NaLiCu2O4 (P-1)

This crystal was derived from NaCuO2 (C2/m) by replacing 50% of the Na by Li in an ordered pattern.

Method
The geometry is from PBE (our DFT code, 420 eV cutoff) under symmetry constraints. Single-point runs followed with G0W0@PBE (VASP). Values from local-orbital LDA+U (SIESTA; U = 5 eV on Cu 3d) follow a separate relaxation.

Computing times, on virtual CPUs of a shared Intel Xeon (Granite Rapids) server
Method | k-points | One run
PBE (our DFT code) | 7×5×5 | 50 s on 1 CPU
LDA+U (SIESTA) | 7×5×5 | not given
r2SCAN+D3(BJ)-ATM (our DFT code) | 7×5×5 | 43 s on 1 CPU
PBE0 (VASP) | 4×3×3 | not given
G0W0@PBE (VASP) | 3×2×2 | not given
One run is the wall time to compute the 8-atom cell from scratch, at fixed geometry with those k-points, plus any analysis of its bands, orbitals and charges, which differs between methods.

The G0W0@PBE k-mesh misses a band edge, which was reached by a step of 0.17 eV along the PBE bands. In PBE, the conduction edge lies off the points of symmetry and was only roughly located, which at times puts the electron mass 10% or more off.

Structure
{"space_group": "P-1 (No. 2)", "abc_angstrom": [3.442, 5.184, 5.301], "angles": [103.54, 94.48, 103.53], "sites": [["O", "2i", 0.995, 0.0883, 0.2356], ["O", "2i", 0.5152, 0.5736, 0.2423], ["Li", "1g", 0, 0.5, 0.5], ["Na", "1f", 0.5, 0, 0.5], ["Cu", "2i", 0.2518, 0.2496, 0.9982]]}

Properties
Property | PBE | G0W0@PBE | LDA+U
Band gap (eV) | 0.42 | 1.86 | 0.57
Formation energy (eV/atom) | −1.014 | n/a | n/a
Volume per atom (Å³) | 11.06 | n/a | 9.64
Bulk modulus (GPa) | 69 | n/a | n/a
Harmonic-mean electron mass (m_e) | 0.784 | n/a | 1.000

In PBE the gap is indirect; the valence edge is mainly O p and Cu d; the conduction edge is mainly O p and Cu d. The hybrid PBE0 in the program VASP disagrees on the band gap, giving 3.07 eV. LDA in the program VASP disagrees on the formation energy, giving −1.296 eV/atom.

Stability
At 0 K, PBE finds no imaginary vibration at the zone centre. Its PBE energy of mixing from NaCuO2 and LiCuO2 in the C2/m structure is +23 meV/atom.